Relaxed structures: MgSiN2

The crystal structure of MgSiN2 was changed from Pna21 to I-42d or R-3m. The composition was held, and the atoms and the lattice relaxed within each structure's symmetry.

MgSiN2 (I-42d), relaxed in PBE (VASP):
{"group": "I-42d", "cell": {"a": 4.623, "c": 8.077}, "sites": [["Mg", "4a", 0, 0, 0], ["N", "8d", 0.1875, 0.75, 0.625], ["Si", "4b", 0, 0, 0.5]]}

MgSiN2 (R-3m), relaxed in PBE (VASP):
{"group": "R-3m", "cell": {"a": 2.849, "c": 14.667}, "sites": [["Mg", "3a", 0, 0, 0], ["N", "6c", 0, 0, 0.2368], ["Si", "3b", 0, 0, 0.5]]}
